Relaxed structures: MgCd2Hg4Te7

In MgCd2Hg4Te7, one Hg atom in 8 (site 2 of 4) was replaced by Al, Ag or In. All runs used one cell of 28 atoms, in which the atoms and the lattice relaxed.

MgCd2Hg4Te7 (P1), relaxed in r2SCAN (our DFT code):
28
Lattice="0.0002 -9.285 0.0041 -10.0751 -2.3211 -0.0015 4.2395 4.6471 -10.5255" pbc="T T T"
Te -0.588 -2.318 -9.391
Te -0.588 2.325 -9.393
Mg -2.107 -4.639 -9.017
Mg -2.107 0.004 -9.019
Te 3.162 -4.637 -7.901
Te 3.162 0.005 -7.903
Hg 1.568 -2.315 -7.513
Hg 1.568 2.327 -7.515
Te -3.171 -4.64 -6.424
Te -3.171 0.002 -6.426
Hg -4.77 -6.961 -6.035
Hg -4.77 -2.319 -6.037
Te 0.528 -6.963 -4.867
Te 0.528 -2.32 -4.869
Hg -1.075 -4.642 -4.502
Hg -1.075 0.001 -4.505
Te -5.824 -6.962 -3.39
Te -5.824 -2.32 -3.392
Cd -7.409 -9.283 -3.004
Cd -7.409 -4.641 -3.006
Te -2.13 -4.642 -1.863
Te -2.13 0.001 -1.865
Cd -3.716 -6.963 -1.483
Cd -3.716 -2.321 -1.485
Te -8.441 -9.284 -0.357
Te -8.441 -4.642 -0.359
Hg -10.054 -6.963 -0.004
Hg -10.055 -2.321 -0.007

MgCd2Hg4Te7 (P1), relaxed in PBEsol (our DFT code):
28
Lattice="0.0004 -9.1911 0.0069 -9.9969 -2.2973 -0.0001 4.2072 4.6032 -10.4427" pbc="T T T"
Te -0.563 -2.292 -9.32
Te -0.564 2.304 -9.323
Mg -2.097 -4.589 -8.946
Mg -2.097 0.006 -8.949
Te 3.148 -4.589 -7.833
Te 3.148 0.007 -7.836
Hg 1.564 -2.29 -7.455
Hg 1.564 2.305 -7.458
Te -3.145 -4.591 -6.354
Te -3.146 0.005 -6.358
Hg -4.732 -6.888 -5.974
Hg -4.732 -2.293 -5.978
Te 0.53 -6.891 -4.833
Te 0.53 -2.295 -4.836
Hg -1.058 -4.593 -4.46
Hg -1.059 0.003 -4.463
Te -5.783 -6.891 -3.359
Te -5.783 -2.295 -3.362
Cd -7.357 -9.188 -2.977
Cd -7.358 -4.593 -2.98
Te -2.115 -4.594 -1.85
Te -2.115 0.001 -1.854
Cd -3.691 -6.892 -1.476
Cd -3.691 -2.297 -1.479
Te -8.392 -9.19 -0.363
Te -8.392 -4.595 -0.366
Hg -9.988 -6.892 0.001
Hg -9.988 -2.297 -0.003

MgCd2Hg4Te7 (P1), relaxed in HSE06 (our DFT code):
28
Lattice="0 -9.274 -0.0001 -10.0798 -2.3185 0.0005 4.2447 4.6369 -10.5165" pbc="T T T"
Te -0.579 -2.318 -9.383
Te -0.579 2.319 -9.383
Mg -2.108 -4.637 -9.008
Mg -2.108 0 -9.008
Te 3.168 -4.637 -7.896
Te 3.168 0 -7.896
Hg 1.574 -2.319 -7.515
Hg 1.574 2.318 -7.514
Te -3.176 -4.637 -6.414
Te -3.176 0 -6.414
Hg -4.773 -6.956 -6.027
Hg -4.773 -2.319 -6.027
Te 0.526 -6.955 -4.877
Te 0.526 -2.318 -4.877
Hg -1.072 -4.637 -4.507
Hg -1.072 0 -4.507
Te -5.826 -6.955 -3.389
Te -5.826 -2.318 -3.389
Cd -7.419 -9.274 -3.004
Cd -7.419 -4.637 -3.004
Te -2.119 -4.637 -1.867
Te -2.119 0 -1.867
Cd -3.713 -6.955 -1.486
Cd -3.712 -2.318 -1.486
Te -8.452 -9.274 -0.354
Te -8.452 -4.637 -0.354
Hg -10.06 -6.956 0
Hg -10.06 -2.319 0

Al substituting for Hg (site 2 of 4) in MgCd2Hg4Te7 (P1), 1 in 8, relaxed in r2SCAN (our DFT code):
28
Lattice="0.007 -9.3062 -0.0013 -10.0701 -2.319 -0.027 4.2094 4.6485 -10.468" pbc="T T T"
Hg -5.8 -2.283 -10.479
Te -0.665 -2.344 -9.392
Te -0.454 2.336 -9.236
Mg -2.143 -4.672 -8.98
Mg -2.081 0.01 -8.947
Te 3.027 -4.784 -7.85
Te 3.037 0.139 -7.816
Hg 1.49 -2.318 -7.518
Al 1.576 2.329 -7.473
Te -3.3 -4.657 -6.436
Te -3.183 0.016 -6.393
Hg -4.834 -7.025 -6.011
Hg -4.808 -2.272 -5.97
Te 0.589 -6.96 -5.008
Te 0.557 -2.351 -4.825
Hg -1.136 -4.624 -4.602
Hg -1.018 -0.035 -4.567
Te -5.841 -6.987 -3.36
Te -5.819 -2.314 -3.304
Cd -7.424 -9.305 -3.008
Cd -7.391 -4.652 -2.986
Te -2.077 -4.674 -1.886
Te -2.119 0.03 -1.916
Cd -3.697 -6.963 -1.504
Cd -3.618 -2.335 -1.498
Te -8.469 -9.329 -0.353
Te -8.378 -4.619 -0.332
Hg -0.014 -0.056 -0.035

Al substituting for Hg (site 2 of 4) in MgCd2Hg4Te7 (P1), 1 in 8, relaxed in PBEsol (our DFT code):
28
Lattice="0.0037 -9.2113 0.0024 -9.9861 -2.2988 -0.027 4.1744 4.6067 -10.3786" pbc="T T T"
Hg -5.772 -2.259 -10.39
Te -0.634 -2.318 -9.319
Te -0.438 2.314 -9.178
Mg -2.127 -4.623 -8.903
Mg -2.067 0.014 -8.877
Te 3.017 -4.705 -7.773
Te 3.029 0.109 -7.747
Hg 1.466 -2.295 -7.441
Al 1.575 2.307 -7.41
Te -3.266 -4.606 -6.362
Te -3.169 0.016 -6.333
Hg -4.795 -6.942 -5.944
Hg -4.773 -2.254 -5.911
Te 0.578 -6.891 -4.947
Te 0.549 -2.319 -4.783
Hg -1.11 -4.581 -4.558
Hg -1.023 -0.023 -4.529
Te -5.799 -6.915 -3.322
Te -5.776 -2.292 -3.274
Cd -7.368 -9.211 -2.976
Cd -7.336 -4.603 -2.957
Te -2.061 -4.627 -1.879
Te -2.097 0.025 -1.904
Cd -3.662 -6.896 -1.503
Cd -3.591 -2.312 -1.494
Te -8.414 -9.231 -0.354
Te -8.33 -4.579 -0.337
Hg -0.02 -0.046 -0.024

Al substituting for Hg (site 2 of 4) in MgCd2Hg4Te7 (P1), 1 in 8, relaxed in r2SCAN-L (VASP):
28
Lattice="-0.0002 -9.3452 -0.0004 -10.1164 -2.3365 -0.0183 4.2405 4.6723 -10.5088" pbc="T T T"
Hg -5.772 -2.29 -10.508
Te -0.696 -2.354 -9.431
Te -0.461 2.343 -9.244
Mg -2.133 -4.696 -9.024
Mg -2.069 0.01 -8.954
Te 3.009 -4.816 -7.891
Te 3.03 0.16 -7.855
Hg 1.468 -2.316 -7.535
Al 1.583 2.344 -7.499
Te -3.327 -4.676 -6.51
Te -3.169 0.014 -6.423
Hg -4.865 -7.064 -6.057
Hg -4.839 -2.267 -5.996
Te 0.608 -6.965 -5.034
Te 0.56 -2.379 -4.815
Hg -1.197 -4.64 -4.619
Hg -0.986 -0.017 -4.574
Te -5.856 -7.03 -3.374
Te -5.838 -2.342 -3.304
Cd -7.444 -9.357 -3.016
Cd -7.409 -4.693 -2.986
Te -2.091 -4.692 -1.868
Te -2.149 0.025 -1.919
Cd -3.717 -6.985 -1.498
Cd -3.644 -2.351 -1.471
Te -8.481 -9.39 -0.348
Te -8.371 -4.634 -0.311
Hg -0.015 -0.063 -0.047

Al substituting for Hg (site 2 of 4) in MgCd2Hg4Te7 (P1), 1 in 8, relaxed in HSE06 (our DFT code):
28
Lattice="0.0023 -9.3223 -0.0013 -10.0763 -2.3281 -0.0069 4.2347 4.6587 -10.4665" pbc="T T T"
Hg -5.793 -2.292 -10.463
Te -0.64 -2.347 -9.374
Te -0.442 2.343 -9.221
Mg -2.134 -4.671 -8.963
Mg -2.071 0.006 -8.939
Te 3.046 -4.782 -7.84
Te 3.049 0.126 -7.827
Hg 1.51 -2.325 -7.5
Al 1.597 2.334 -7.476
Te -3.277 -4.669 -6.411
Te -3.17 0.007 -6.38
Hg -4.798 -7.039 -6.001
Hg -4.793 -2.286 -5.972
Te 0.595 -6.973 -5.009
Te 0.542 -2.35 -4.829
Hg -1.113 -4.638 -4.573
Hg -1.014 -0.021 -4.543
Te -5.84 -6.997 -3.366
Te -5.816 -2.327 -3.31
Cd -7.41 -9.325 -2.995
Cd -7.396 -4.662 -2.976
Te -2.089 -4.682 -1.877
Te -2.108 0.024 -1.896
Cd -3.703 -6.985 -1.495
Cd -3.627 -2.335 -1.487
Te -8.489 -9.342 -0.345
Te -8.407 -4.638 -0.322
Hg -0.001 -0.043 -0.014

Ag substituting for Hg (site 2 of 4) in MgCd2Hg4Te7 (P1), 1 in 8, relaxed in r2SCAN (our DFT code):
28
Lattice="-0.0047 -9.2356 -0.0135 -10.0945 -2.3139 0.0171 4.2735 4.6046 -10.4499" pbc="T T T"
Hg -5.795 -6.933 -10.395
Hg -5.81 -2.345 -10.387
Te -0.547 -2.322 -9.305
Te -0.561 2.287 -9.301
Mg -2.066 -4.645 -8.962
Mg -2.082 -0.006 -8.952
Te 3.143 -4.704 -7.845
Te 3.134 0.059 -7.837
Hg 1.683 -2.327 -7.473
Ag 1.542 2.302 -7.496
Te -3.149 -4.624 -6.367
Te -3.16 -0.015 -6.353
Hg -4.779 -6.922 -6.051
Hg -4.789 -2.33 -6.042
Te 0.565 -6.93 -4.92
Te 0.524 -2.311 -4.86
Hg -1.034 -4.667 -4.443
Hg -1.039 0.048 -4.446
Te -5.829 -6.936 -3.383
Te -5.834 -2.318 -3.377
Cd -7.439 -9.242 -3.008
Cd -7.431 -4.629 -2.989
Te -2.136 -4.612 -1.836
Te -2.125 -0.007 -1.826
Cd -3.726 -6.93 -1.471
Cd -3.748 -2.306 -1.448
Te -8.461 -9.238 -0.358
Te -8.475 -4.633 -0.347

Ag substituting for Hg (site 2 of 4) in MgCd2Hg4Te7 (P1), 1 in 8, relaxed in PBEsol (our DFT code):
28
Lattice="-0.0052 -9.1485 -0.0131 -9.9983 -2.2928 0.0159 4.2319 4.5617 -10.3511" pbc="T T T"
Hg -5.755 -6.869 -10.299
Hg -5.765 -2.32 -10.29
Te -0.525 -2.3 -9.221
Te -0.519 2.265 -9.206
Mg -2.048 -4.606 -8.881
Mg -2.064 -0.002 -8.871
Te 3.108 -4.666 -7.766
Te 3.101 0.068 -7.758
Hg 1.666 -2.302 -7.402
Ag 1.544 2.282 -7.417
Te -3.126 -4.581 -6.296
Te -3.133 -0.014 -6.28
Hg -4.737 -6.859 -5.986
Hg -4.746 -2.306 -5.977
Te 0.566 -6.864 -4.887
Te 0.522 -2.291 -4.816
Hg -1.024 -4.622 -4.407
Hg -1.021 0.045 -4.406
Te -5.779 -6.873 -3.349
Te -5.784 -2.296 -3.342
Cd -7.376 -9.155 -2.979
Cd -7.36 -4.586 -2.96
Te -2.117 -4.569 -1.825
Te -2.108 -0.008 -1.816
Cd -3.69 -6.864 -1.465
Cd -3.712 -2.285 -1.442
Te -8.397 -9.153 -0.362
Te -8.409 -4.587 -0.352

Ag substituting for Hg (site 2 of 4) in MgCd2Hg4Te7 (P1), 1 in 8, relaxed in r2SCAN-L (VASP):
28
Lattice="-0.0043 -9.2738 -0.0135 -10.1479 -2.3231 0.0181 4.2969 4.6235 -10.4971" pbc="T T T"
Hg -5.804 -6.959 -10.436
Hg -5.835 -2.345 -10.431
Te -0.586 -2.347 -9.34
Te -0.613 2.289 -9.344
Mg -2.096 -4.673 -9.014
Mg -2.096 -0.026 -9
Te 3.145 -4.736 -7.883
Te 3.13 0.074 -7.874
Hg 1.679 -2.337 -7.508
Ag 1.504 2.317 -7.543
Te -3.149 -4.641 -6.424
Te -3.155 -0.016 -6.41
Hg -4.795 -6.951 -6.097
Hg -4.812 -2.337 -6.087
Te 0.586 -6.95 -4.932
Te 0.541 -2.313 -4.861
Hg -1.04 -4.679 -4.451
Hg -1.045 0.061 -4.454
Te -5.839 -6.966 -3.398
Te -5.849 -2.328 -3.391
Cd -7.452 -9.28 -3.024
Cd -7.442 -4.652 -3
Te -2.165 -4.632 -1.83
Te -2.143 -0.008 -1.817
Cd -3.751 -6.964 -1.453
Cd -3.771 -2.312 -1.434
Te -8.484 -9.268 -0.365
Te -8.489 -4.652 -0.347

Ag substituting for Hg (site 2 of 4) in MgCd2Hg4Te7 (P1), 1 in 8, relaxed in HSE06 (our DFT code):
28
Lattice="-0.005 -9.2184 -0.0034 -10.074 -2.31 0.0022 4.2468 4.6077 -10.4895" pbc="T T T"
Hg -5.815 -6.911 -10.441
Hg -5.826 -2.323 -10.444
Te -0.558 -2.306 -9.345
Te -0.563 2.296 -9.348
Mg -2.084 -4.632 -8.995
Mg -2.097 0.014 -8.995
Te 3.142 -4.666 -7.863
Te 3.141 0.054 -7.863
Hg 1.645 -2.307 -7.507
Ag 1.538 2.305 -7.52
Te -3.154 -4.613 -6.389
Te -3.162 -0.006 -6.387
Hg -4.787 -6.908 -6.052
Hg -4.788 -2.319 -6.053
Te 0.553 -6.916 -4.925
Te 0.519 -2.305 -4.886
Hg -1.046 -4.653 -4.471
Hg -1.053 0.043 -4.474
Te -5.822 -6.921 -3.391
Te -5.827 -2.306 -3.4
Cd -7.449 -9.221 -3.012
Cd -7.428 -4.614 -3.006
Te -2.12 -4.603 -1.853
Te -2.11 -0.01 -1.848
Cd -3.717 -6.918 -1.478
Cd -3.747 -2.303 -1.461
Te -8.451 -9.219 -0.353
Te -8.461 -4.621 -0.356

In substituting for Hg (site 2 of 4) in MgCd2Hg4Te7 (P1), 1 in 8, relaxed in r2SCAN (our DFT code):
28
Lattice="0.019 -9.3475 -0.0032 -10.1201 -2.3162 -0.0265 4.2267 4.6616 -10.5228" pbc="T T T"
Te -0.647 -2.338 -9.424
Te -0.628 2.34 -9.401
Mg -2.164 -4.66 -9.035
Mg -2.156 -0.015 -9.026
Te 3.169 -4.651 -7.891
Te 3.161 -0.015 -7.887
Hg 1.498 -2.341 -7.546
In 1.576 2.336 -7.53
Te -3.209 -4.669 -6.436
Te -3.198 0.005 -6.431
Hg -4.775 -7.023 -6.022
Hg -4.78 -2.328 -6.022
Te 0.536 -7.013 -4.871
Te 0.558 -2.332 -4.857
Hg -1.083 -4.633 -4.556
Hg -1.09 -0.052 -4.531
Te -5.851 -7.003 -3.386
Te -5.852 -2.324 -3.378
Cd -7.417 -9.341 -3.021
Cd -7.421 -4.667 -3.018
Te -2.13 -4.668 -1.884
Te -2.15 0.025 -1.877
Cd -3.719 -6.994 -1.506
Cd -3.694 -2.328 -1.526
Te -8.483 -9.34 -0.381
Te -8.466 -4.652 -0.374
Hg -10.078 -6.988 -0.066
Hg -10.103 -2.344 -0.064

In substituting for Hg (site 2 of 4) in MgCd2Hg4Te7 (P1), 1 in 8, relaxed in PBEsol (our DFT code):
28
Lattice="0.0025 -9.2477 0.0062 -10.0253 -2.3091 -0.0231 4.1944 4.6298 -10.4435" pbc="T T T"
Te -0.626 -2.311 -9.358
Te -0.591 2.321 -9.334
Mg -2.153 -4.608 -8.959
Mg -2.135 -0.006 -8.953
Te 3.147 -4.576 -7.823
Te -6.874 -2.341 -7.85
Hg 1.472 -2.301 -7.475
In 1.59 2.318 -7.47
Te -3.198 -4.622 -6.372
Te -3.17 0.007 -6.367
Hg -4.748 -6.947 -5.954
Hg -4.747 -2.292 -5.949
Te 0.522 -6.928 -4.822
Te 0.545 -2.315 -4.817
Hg -1.092 -4.584 -4.518
Hg -1.064 -0.034 -4.503
Te -5.81 -6.931 -3.348
Te -5.805 -2.31 -3.334
Cd -7.362 -9.244 -2.986
Cd -7.37 -4.621 -2.984
Te -2.116 -4.632 -1.875
Te -2.124 0.013 -1.878
Cd -3.692 -6.931 -1.496
Cd -3.658 -2.312 -1.512
Te -8.427 -9.254 -0.38
Te -8.405 -4.612 -0.371
Hg -10.001 -6.921 -0.058
Hg 0.002 -0.015 -0.036

In substituting for Hg (site 2 of 4) in MgCd2Hg4Te7 (P1), 1 in 8, relaxed in r2SCAN-L (VASP):
28
Lattice="-0.0123 -9.4137 0.0022 -10.1738 -2.3667 -0.0262 4.2605 4.7149 -10.5483" pbc="T T T"
Te -0.708 -2.366 -9.444
Te -0.644 2.343 -9.416
Mg -2.174 -4.713 -9.059
Mg -2.159 -0.015 -9.059
Te 3.135 -4.702 -7.904
Te 3.148 -0.01 -7.903
Hg 1.466 -2.35 -7.562
In 1.579 2.349 -7.556
Te -3.234 -4.706 -6.482
Te -3.186 0.008 -6.471
Hg -4.814 -7.067 -6.053
Hg -4.794 -2.321 -6.056
Te 0.527 -7.057 -4.878
Te 0.556 -2.354 -4.838
Hg -1.122 -4.654 -4.558
Hg -1.078 -0.035 -4.53
Te -5.898 -7.086 -3.392
Te -5.88 -2.371 -3.387
Cd -7.47 -9.437 -3.023
Cd -7.449 -4.727 -3.019
Te -2.174 -4.721 -1.864
Te -2.179 0.012 -1.865
Cd -3.771 -7.053 -1.492
Cd -3.722 -2.353 -1.521
Te -8.526 -9.431 -0.366
Te -8.497 -4.702 -0.365
Hg -10.126 -7.044 -0.063
Hg -10.145 -2.365 -0.062

In substituting for Hg (site 2 of 4) in MgCd2Hg4Te7 (P1), 1 in 8, relaxed in HSE06 (our DFT code):
28
Lattice="0.0045 -9.3534 -0.0028 -10.1159 -2.3334 0.0102 4.2687 4.6716 -10.5432" pbc="T T T"
Te -0.61 -2.339 -9.413
Te -0.585 2.341 -9.389
Mg -2.136 -4.661 -9.032
Mg -2.129 -0.015 -9.02
Te 3.194 -4.65 -7.918
Te 3.198 -0.031 -7.92
Hg 1.542 -2.337 -7.534
In 1.631 2.333 -7.533
Te -3.183 -4.681 -6.431
Te -3.173 0.002 -6.42
Hg -4.749 -7.025 -6.022
Hg -4.751 -2.335 -6.016
Te 0.525 -7.012 -4.889
Te 0.539 -2.342 -4.872
Hg -1.086 -4.643 -4.513
Hg -1.069 -0.037 -4.501
Te -5.842 -7.01 -3.397
Te -5.838 -2.338 -3.383
Cd -7.411 -9.352 -3.013
Cd -7.423 -4.674 -3.003
Te -2.138 -4.682 -1.86
Te -2.144 0.011 -1.858
Cd -3.734 -7.01 -1.482
Cd -3.704 -2.338 -1.497
Te -8.487 -9.359 -0.372
Te -8.48 -4.669 -0.356
Hg -10.071 -7.011 -0.021
Hg -10.087 -2.345 -0.017
